Relaxed structures: Hf3Zr2N5

The amount of O in Hf3Zr2N5 was varied, by putting it in place of one N atom (site 1 of 3) in cells of 30 and 10 atoms. In each cell the atoms and the lattice relaxed.

O substituting for N (site 1 of 3) in Hf3Zr2N5 (R-3m), 6.67% O, relaxed in PBE:
30
Lattice="4.8423 -2.7953 0.0015 0 -5.5905 0.003 0 1.8706 -13.2279" pbc="T T T"
Hf 0 1.868 -13.208
N 3.237 -5.59 -11.945
N 1.605 -2.794 -11.946
N 0 0.019 -11.947
Zr 1.68 -4.693 -10.6
Zr 3.162 -1.897 -10.602
Zr 0 -1.779 -10.601
O 0 -3.722 -9.168
N 3.227 -3.723 -9.201
N 1.616 -0.927 -9.203
Hf 3.156 -5.544 -7.904
Hf 1.686 -2.749 -7.906
Hf 0 -0.079 -7.909
N 1.601 -4.648 -6.62
N 0 -1.876 -6.621
N 3.241 -1.853 -6.621
Hf 0 -3.723 -5.308
Hf 3.228 -3.725 -5.27
Hf 1.615 -0.929 -5.271
N 3.235 -5.592 -4.02
N 1.607 -2.797 -4.021
N 0 0.011 -4.021
Zr 1.615 -4.658 -2.654
Zr 0 -1.861 -2.657
Zr 3.227 -1.862 -2.656
N 0 -3.736 -1.28
N 3.236 -3.722 -1.28
N 1.606 -0.927 -1.282
Hf 3.228 -5.59 -0.013
Hf 1.614 -2.794 -0.014

O substituting for N (site 1 of 3) in Hf3Zr2N5 (R-3m), 20% O, relaxed in PBE:
10
Lattice="1.6106 -2.7896 0 3.2212 0 0 -1.6106 0.9299 13.2891" pbc="T T T"
Hf 0 0 -0.001
N 3.221 -1.86 1.263
Zr 1.611 -0.93 2.583
O 0 0 4.072
Hf 3.221 -1.86 5.412
N 1.611 -0.93 6.644
Hf 0 0 7.968
N 3.221 -1.86 9.253
Zr 1.611 -0.93 10.617
N 0 0 11.991
